Relaxed structures: Mg3Zn3S5Se

The amount of P in Mg3Zn3S5Se was varied, by putting it in place of one S atom (site 4 of 5) in cells of 48 and 12 atoms. In each cell the atoms and the lattice relaxed.

Mg3Zn3S5Se (P3m1), relaxed in PBE (VASP):
{"group": "P3m1", "cell": {"a": 3.972, "c": 19.472}, "sites": [["Mg", "1a", 0, 0, 0.168], ["Mg", "1b", "1/3", "2/3", 0.9976], ["Mg", "1c", "2/3", "1/3", 0.3385], ["S", "1a", 0, 0, 0.0415], ["S", "1b", "1/3", "2/3", 0.3808], ["S", "1b", "1/3", "2/3", 0.8707], ["S", "1c", "2/3", "1/3", 0.2118], ["S", "1c", "2/3", "1/3", 0.5396], ["Se", "1a", 0, 0, 0.7058], ["Zn", "1a", 0, 0, 0.8332], ["Zn", "1b", "1/3", "2/3", 0.5019], ["Zn", "1c", "2/3", "1/3", 0.6606]]}

Mg3Zn3S5Se (P3m1), relaxed in WC (GPAW):
{"group": "P3m1", "cell": {"a": 3.919, "c": 19.268}, "sites": [["Mg", "1a", 0, 0, 0.1677], ["Mg", "1b", "1/3", "2/3", 0.9957], ["Mg", "1c", "2/3", "1/3", 0.3397], ["S", "1a", 0, 0, 0.0407], ["S", "1b", "1/3", "2/3", 0.3833], ["S", "1b", "1/3", "2/3", 0.8683], ["S", "1c", "2/3", "1/3", 0.2127], ["S", "1c", "2/3", "1/3", 0.5405], ["Se", "1a", 0, 0, 0.7052], ["Zn", "1a", 0, 0, 0.8317], ["Zn", "1b", "1/3", "2/3", 0.5038], ["Zn", "1c", "2/3", "1/3", 0.6608]]}

Mg3Zn3S5Se (P3m1), relaxed in rSCAN (VASP):
{"group": "P3m1", "cell": {"a": 3.93, "c": 19.291}, "sites": [["Mg", "1a", 0, 0, 0.1681], ["Mg", "1b", "1/3", "2/3", 0.9971], ["Mg", "1c", "2/3", "1/3", 0.3389], ["S", "1a", 0, 0, 0.0414], ["S", "1b", "1/3", "2/3", 0.3816], ["S", "1b", "1/3", "2/3", 0.87], ["S", "1c", "2/3", "1/3", 0.2122], ["S", "1c", "2/3", "1/3", 0.5399], ["Se", "1a", 0, 0, 0.7054], ["Zn", "1a", 0, 0, 0.8324], ["Zn", "1b", "1/3", "2/3", 0.5025], ["Zn", "1c", "2/3", "1/3", 0.6605]]}

P substituting for S (site 4 of 5) in Mg3Zn3S5Se (P3m1), 5% P, spin-polarized, relaxed in PBE (VASP):
{"group": "P3m1", "cell": {"a": 7.937, "c": 19.579}, "sites": [["Mg", "1a", 0, 0, 0.9977], ["Mg", "1b", "1/3", "2/3", 0.1647], ["Mg", "1c", "2/3", "1/3", 0.3393], ["Mg", "3d", 0.169, 0.338, 0.3353], ["Mg", "3d", 0.3344, 0.1672, 0.1675], ["Mg", "3d", 0.5006, 0.0011, 0.9972], ["P", "1a", 0, 0, 0.3833], ["S", "1a", 0, 0, 0.8711], ["S", "1b", "1/3", "2/3", 0.0393], ["S", "1c", "2/3", "1/3", 0.2127], ["S", "1c", "2/3", "1/3", 0.5398], ["S", "3d", 0.0006, 0.5003, 0.3818], ["S", "3d", 0.1675, 0.335, 0.5418], ["S", "3d", 0.1678, 0.3356, 0.2095], ["S", "3d", 0.3336, 0.1668, 0.0414], ["S", "3d", 0.5003, 0.0006, 0.871], ["Se", "1b", "1/3", "2/3", 0.7078], ["Se", "3d", 0.3337, 0.1669, 0.7066], ["Zn", "1a", 0, 0, 0.5008], ["Zn", "1b", "1/3", "2/3", 0.8344], ["Zn", "1c", "2/3", "1/3", 0.66], ["Zn", "3d", 0.0022, 0.5011, 0.5029], ["Zn", "3d", 0.1672, 0.3344, 0.6612], ["Zn", "3d", 0.3333, 0.1667, 0.8334]]}

P substituting for S (site 4 of 5) in Mg3Zn3S5Se (P3m1), 20% P, spin-polarized, relaxed in PBE (VASP):
12
Lattice="1.969 3.4104 0 1.969 -3.4104 0 0 0 -19.9928" pbc="T T T"
Mg 0 0 -19.89
S 0 0 -17.425
Zn 1.969 1.137 -16.667
Se 1.969 1.137 -14.194
Zn 1.969 -1.137 -13.259
S 1.969 -1.137 -10.933
Zn 0 0 -10.114
P 0 0 -7.761
Mg 1.969 -1.137 -6.574
S 1.969 -1.137 -4.118
Mg 1.969 1.137 -3.238
S 1.969 1.137 -0.781

P substituting for S (site 4 of 5) in Mg3Zn3S5Se (P3m1), 20% P, spin-polarized, relaxed in WC (GPAW):
12
Lattice="1.9396 3.3595 0 1.9396 -3.3595 0 0 0 -19.8215" pbc="T T T"
Mg 0 0 -19.673
S 0 0 -17.227
Zn 1.94 1.12 -16.489
Se 1.94 1.12 -14.061
Zn 1.94 -1.12 -13.156
S 1.94 -1.12 -10.863
Zn 0 0 -10.076
P 0 0 -7.753
Mg 1.94 -1.12 -6.535
S 1.94 -1.12 -4.098
Mg 1.94 1.12 -3.194
S 1.94 1.12 -0.757
